Crystal record: LuSc3S4 (Pm-3m)

This crystal was derived from ScS (Fm-3m) by replacing 25% of the Sc by Lu in an ordered pattern.

We optimised the atoms and lattice with plane-wave PBE, keeping the symmetry. For comparison we relaxed it with the machine-learned potential MACE-MPA-0 and r2SCAN.

Computing times, on virtual CPUs of a shared Intel Xeon (Granite Rapids) server
Method | k-points | One run
PBE | 7×7×7 | 24 s on 1 CPU
r2SCAN | 7×7×7 | 17 s on 1 CPU
MACE-MPA-0 | n/a | under 1 s on 1 CPU
One run is the wall time to compute the 8-atom cell from scratch, at fixed geometry with those k-points, plus any analysis of its bands, orbitals and charges, which differs between methods.

The density of states is a broadened average over interpolated bands, and can be 20% or more from the value at the Fermi level itself. The formation energy's elemental references include the S8 molecule.

data_LuSc3S4
_symmetry_space_group_name_H-M 'Pm-3m'
_symmetry_Int_Tables_number 221
_cell_length_a 5.268
_cell_length_b 5.268
_cell_length_c 5.268
_cell_angle_alpha 90
_cell_angle_beta 90
_cell_angle_gamma 90
loop_
_atom_site_label
_atom_site_fract_x
_atom_site_fract_y
_atom_site_fract_z
S1 0 0 0
S2 0 0.5 0.5
Lu1 0.5 0.5 0.5
Sc1 0 0 0.5

At 0 K, PBE finds no imaginary vibration at the zone centre. Its PBE energy of mixing from ScS and LuS in the Fm-3m structure is +4 meV/atom.

Property | Method and value
Formation energy (eV/atom) | PBE gives −1.871, MACE-MPA-0 gives −1.869, r2SCAN gives −2.135
Volume per atom (Å³) | PBE gives 18.27, MACE-MPA-0 gives 18.22, r2SCAN gives 18.14
Bulk modulus (GPa) | PBE gives 100, MACE-MPA-0 gives 103
Density of states within 0.4 eV of E_F (states/eV per atom) | PBE gives 0.52, r2SCAN gives 0.49
Shear modulus (GPa) | PBE gives 53, MACE-MPA-0 gives 56
Debye temperature from elasticity (K) | PBE gives 409, MACE-MPA-0 gives 423

It has no band gap in PBE, and the states at the Fermi level are mainly Sc d.